In4Nb2VPO16 (Imm2)

This crystal was derived from InVO4 (Cmcm) by making a 1 + 1 superlattice of V and Nb (001) planes, then replacing 50% of the V by P in an ordered pattern.

How was it computed?
VASP relaxed the cell in HSE06, with PBE PAW potentials (O, P, V_sv, Nb_sv, In_d), a 520 eV cutoff, Gaussian smearing of 0.02 eV, 25% exact exchange screened at 0.2 1/Å, and energies, forces and stresses corrected to twice the k-points along each axis by r2SCAN's change. A copy was also relaxed with r2SCAN (VASP).

Computing times, on virtual CPUs of a shared AMD EPYC server
Method | k-points | One run
HSE06 (VASP) | 2×2×2 | 13 min on 16 CPUs
r2SCAN (VASP) | 4×4×4 | 3.2 min on 8 CPUs
TASK (VASP) | 4×4×4 | 23 min on 4 CPUs
One run is the wall time to compute the 24-atom cell from scratch, at fixed geometry with those k-points, plus any analysis of its bands, orbitals and charges, which differs between methods. Semilocal runs correct the energies, forces and stresses of HSE06 (VASP) for a coarse k-mesh, and a single run's time leaves them out.

The formation energy's elemental references include orthorhombic P. The HSE06 k-mesh is coarse, which can put its gap about 0.1 eV off.

What does the calculation predict?
Property | Method and value
Band gap (eV) | HSE06 gives 4.51, r2SCAN gives 3.31
Formation energy (eV/atom) | HSE06 gives −2.198, r2SCAN gives −2.330
Volume per atom (Å³) | HSE06 gives 13.89, r2SCAN gives 13.78
Harmonic-mean electron mass (m_e) | r2SCAN gives 1.209

In HSE06 the gap is direct in this ordered cell; the valence edge is mainly O p; the conduction edge is mainly In s and V d.

What is known of its stability?
At 0 K, the machine-learned potential PET-MAD-S 1.6+D3(BJ) finds no imaginary vibration in a supercell of 48 atoms. Its HSE06 energy of mixing from In2NbVO8 and In2NbPO8 in the Amm2 structure is +4 meV/atom.

Where are the atoms?
The crystal is orthorhombic, Imm2 (No. 44), with a = 5.788 Å, b = 13.458 Å, c = 8.556 Å. Its sites are O 4d (0, 0.1418, 0.768), 4d (0, 0.3610, 0.756), 4d (0, 0.0943, 0.256), 4d (0, 0.4014, 0.237), 8e (0.230, 0.2507, 0.023), 4c (0.223, 0, 0.462), 4c (0.251, 0, 0.972); Nb 4d (0, 0.2481, 0.645); P 2a (0, 0, 0.354); V 2b (0, 1/2, 0.354); In 4d (0, 0.3772, 0.993), 4d (0, 0.1215, 0.012).